Relaxed structures: MoCo3Si5

Films of MoCo3Si5 with (11-20) faces were cut to different thicknesses. Each has the bulk's composition, and bare surfaces. Indices refer to the conventional cell of the ordered crystal (P3m1). The in-plane lattice was held at the bulk's, and all atoms relaxed.

The (11-20) surface of MoCo3Si5 (P3m1), 3.8 Å film, relaxed in r2SCAN:
18
Lattice="9.5397 0 0 0 6.5332 0 0 0 14.8838" pbc="T T F"
Co 6.644 1.43 6.415
Co 9.339 2.977 6.424
Co 3.048 5.414 6.445
Si 8.863 0.742 6.525
Si 2.236 3.059 6.49
Si 7.107 3.676 6.486
Si 0.693 5.197 6.577
Si 5.748 5.706 6.589
Mo 4.02 1.199 6.744
Mo 4.02 4.466 8.14
Si 0.693 1.93 8.306
Si 5.748 2.439 8.294
Si 7.107 0.409 8.398
Co 3.048 2.147 8.438
Si 8.863 4.008 8.359
Si 2.236 6.325 8.394
Co 6.644 4.697 8.469
Co 9.339 6.244 8.46

The (11-20) surface of MoCo3Si5 (P3m1), 3.8 Å film, relaxed in PBEsol:
18
Lattice="9.5239 0 0 0 6.5247 0 0 0 14.8838" pbc="T T F"
Co 6.629 1.438 6.422
Co 9.324 2.966 6.433
Co 3.038 5.415 6.424
Si 8.84 0.736 6.512
Si 2.232 3.045 6.503
Si 7.107 3.679 6.477
Si 0.688 5.173 6.566
Si 5.732 5.717 6.585
Mo 4.029 1.192 6.774
Mo 4.029 4.454 8.11
Si 0.688 1.911 8.318
Si 5.732 2.454 8.299
Si 7.107 0.417 8.407
Si 8.84 3.999 8.372
Si 2.232 6.307 8.381
Co 3.038 2.152 8.459
Co 6.629 4.701 8.461
Co 9.324 6.228 8.451

The (11-20) surface of MoCo3Si5 (P3m1), 3.8 Å film, relaxed in r2SCAN+rVV10:
18
Lattice="9.5249 0 0 0 6.5227 0 0 0 14.8838" pbc="T T F"
Co 6.632 1.43 6.416
Co 9.322 2.97 6.424
Co 3.048 5.407 6.446
Si 8.847 0.737 6.522
Si 2.231 3.054 6.487
Si 7.095 3.672 6.483
Si 0.693 5.186 6.577
Si 5.74 5.699 6.585
Mo 4.016 1.199 6.742
Mo 4.016 4.46 8.142
Si 0.693 1.924 8.307
Si 5.74 2.437 8.299
Si 7.095 0.41 8.401
Co 3.048 2.146 8.438
Si 8.847 3.998 8.362
Si 2.231 6.315 8.396
Co 6.632 4.691 8.467
Co 9.322 6.231 8.459

The (11-20) surface of MoCo3Si5 (P3m1), 5.7 Å film, relaxed in r2SCAN:
27
Lattice="9.5397 0 0 0 6.5332 0 0 0 16.7676" pbc="T T F"
Mo 3.931 1.163 6.399
Si 2.329 3.205 6.436
Co 6.383 1.12 6.569
Co 0.004 3.244 6.588
Si 7.24 3.215 6.612
Si 0.927 5.332 6.605
Co 3.161 5.482 6.572
Si 5.5 5.591 6.616
Si 8.66 1.15 6.664
Co 3.238 2.085 8.384
Si 0.832 2.162 8.384
Si 5.596 2.163 8.384
Mo 3.941 4.315 8.384
Si 8.695 4.334 8.384
Co 6.333 4.399 8.384
Co 0.024 6.482 8.384
Si 2.314 6.53 8.384
Si 7.235 6.525 8.384
Si 8.66 1.15 10.103
Co 6.383 1.12 10.198
Co 0.004 3.244 10.179
Si 7.24 3.215 10.155
Si 0.927 5.332 10.162
Co 3.161 5.482 10.196
Si 5.5 5.591 10.152
Si 2.329 3.205 10.332
Mo 3.931 1.163 10.368

The (11-20) surface of MoCo3Si5 (P3m1), 5.7 Å film, relaxed in PBEsol:
27
Lattice="9.5239 0 0 0 6.5247 0 0 0 16.7676" pbc="T T F"
Mo 3.928 1.153 6.412
Si 2.337 3.195 6.431
Co 6.367 1.121 6.569
Co 0.011 3.238 6.585
Si 7.227 3.222 6.602
Si 0.914 5.326 6.606
Co 3.153 5.471 6.568
Si 5.483 5.579 6.617
Si 8.648 1.149 6.659
Si 7.22 0.001 8.384
Co 3.23 2.083 8.384
Si 0.833 2.161 8.384
Si 5.579 2.166 8.384
Mo 3.934 4.311 8.384
Si 8.686 4.323 8.384
Co 6.329 4.399 8.384
Co 0.021 6.475 8.384
Si 2.318 6.519 8.384
Si 8.648 1.149 10.108
Co 6.367 1.121 10.199
Co 0.011 3.238 10.183
Si 7.227 3.222 10.165
Si 0.914 5.326 10.162
Co 3.153 5.471 10.2
Si 5.483 5.579 10.15
Si 2.337 3.195 10.336
Mo 3.928 1.153 10.356

The (11-20) surface of MoCo3Si5 (P3m1), 5.7 Å film, relaxed in r2SCAN+rVV10:
27
Lattice="9.5249 0 0 0 6.5227 0 0 0 16.7676" pbc="T T F"
Mo 3.927 1.16 6.402
Si 2.326 3.2 6.436
Co 6.371 1.117 6.568
Co 0.003 3.24 6.586
Si 7.223 3.215 6.606
Si 0.923 5.33 6.601
Co 3.159 5.472 6.572
Si 5.496 5.573 6.608
Si 8.647 1.147 6.663
Co 3.232 2.081 8.384
Si 0.829 2.161 8.384
Si 5.589 2.158 8.384
Mo 3.938 4.309 8.384
Si 8.683 4.325 8.384
Co 6.325 4.392 8.384
Co 0.023 6.473 8.384
Si 2.312 6.517 8.384
Si 7.221 6.517 8.384
Si 8.647 1.147 10.105
Co 6.371 1.117 10.2
Co 0.003 3.24 10.181
Si 7.223 3.215 10.161
Si 0.923 5.33 10.166
Co 3.159 5.472 10.196
Si 5.496 5.573 10.16
Si 2.326 3.2 10.332
Mo 3.927 1.16 10.366

The (11-20) surface of MoCo3Si5 (P3m1), 7.5 Å film, relaxed in r2SCAN:
36
Lattice="9.5397 0 0 0 6.5332 0 0 0 18.6513" pbc="T T F"
Mo 3.935 1.18 6.415
Si 2.321 3.219 6.427
Co 9.535 3.253 6.541
Co 3.147 5.49 6.546
Co 6.4 1.116 6.581
Si 7.259 3.208 6.618
Si 0.889 5.352 6.622
Si 5.507 5.606 6.616
Si 8.666 1.127 6.68
Si 0.812 2.167 8.34
Mo 3.95 4.333 8.32
Co 3.203 2.122 8.37
Si 5.597 2.16 8.378
Si 8.705 4.339 8.371
Co 6.348 4.38 8.359
Co 0.026 6.499 8.435
Si 2.31 6.517 8.378
Si 7.245 6.53 8.421
Co 0.026 3.232 10.216
Si 7.245 3.264 10.23
Mo 3.95 1.066 10.331
Co 6.348 1.113 10.292
Si 8.705 1.073 10.28
Si 2.31 3.25 10.273
Si 0.812 5.434 10.311
Co 3.203 5.389 10.281
Si 5.597 5.427 10.274
Si 0.889 2.085 12.029
Si 5.507 2.339 12.035
Si 8.666 4.394 11.971
Si 7.259 6.475 12.033
Co 3.147 2.224 12.105
Co 6.4 4.383 12.07
Co 9.535 6.52 12.11
Mo 3.935 4.446 12.237
Si 2.321 6.486 12.225

The (11-20) surface of MoCo3Si5 (P3m1), 7.5 Å film, relaxed in PBEsol:
36
Lattice="9.5239 0 0 0 6.5247 0 0 0 18.6513" pbc="T T F"
Mo 3.932 1.173 6.426
Si 2.329 3.212 6.425
Co 0.002 3.25 6.544
Co 3.138 5.486 6.543
Co 6.389 1.111 6.589
Si 7.248 3.205 6.615
Si 0.877 5.355 6.615
Si 5.489 5.596 6.619
Si 8.658 1.122 6.675
Si 0.814 2.164 8.341
Mo 3.941 4.326 8.318
Co 3.195 2.119 8.377
Si 5.574 2.157 8.383
Si 8.695 4.338 8.37
Co 6.338 4.373 8.359
Co 0.027 6.493 8.443
Si 2.315 6.507 8.379
Si 7.231 6.522 8.426
Co 0.027 3.23 10.209
Si 7.231 3.26 10.225
Mo 3.941 1.063 10.333
Co 6.338 1.111 10.293
Si 8.695 1.076 10.281
Si 2.315 3.244 10.272
Si 0.814 5.426 10.31
Co 3.195 5.382 10.274
Si 5.574 5.419 10.268
Si 0.877 2.093 12.036
Si 5.489 2.333 12.033
Si 8.658 4.384 11.976
Si 7.248 6.467 12.036
Co 3.138 2.224 12.109
Co 6.389 4.374 12.062
Co 0.002 6.512 12.107
Mo 3.932 4.436 12.226
Si 2.329 6.475 12.226

The (11-20) surface of MoCo3Si5 (P3m1), 7.5 Å film, relaxed in r2SCAN+rVV10:
36
Lattice="9.5249 0 0 0 6.5227 0 0 0 18.6513" pbc="T T F"
Mo 3.929 1.179 6.416
Si 2.317 3.216 6.428
Co 9.519 3.249 6.537
Co 3.144 5.481 6.55
Co 6.389 1.113 6.579
Si 7.243 3.206 6.614
Si 0.885 5.351 6.621
Si 5.506 5.588 6.611
Si 8.655 1.122 6.679
Si 0.81 2.166 8.339
Mo 3.946 4.326 8.323
Co 3.199 2.118 8.371
Si 5.591 2.155 8.377
Si 8.693 4.331 8.369
Co 6.339 4.371 8.364
Co 0.024 6.49 8.439
Si 2.305 6.505 8.38
Si 7.232 6.52 8.42
Co 0.024 3.229 10.212
Si 7.232 3.259 10.231
Mo 3.946 1.065 10.328
Co 6.339 1.11 10.288
Si 8.693 1.07 10.283
Si 2.305 3.243 10.271
Si 0.81 5.428 10.312
Co 3.199 5.379 10.28
Si 5.591 5.417 10.274
Si 0.885 2.09 12.031
Si 5.506 2.326 12.04
Si 8.655 4.384 11.972
Si 7.243 6.468 12.037
Co 3.144 2.219 12.101
Co 6.389 4.374 12.072
Co 9.519 6.51 12.114
Mo 3.929 4.44 12.235
Si 2.317 6.477 12.224
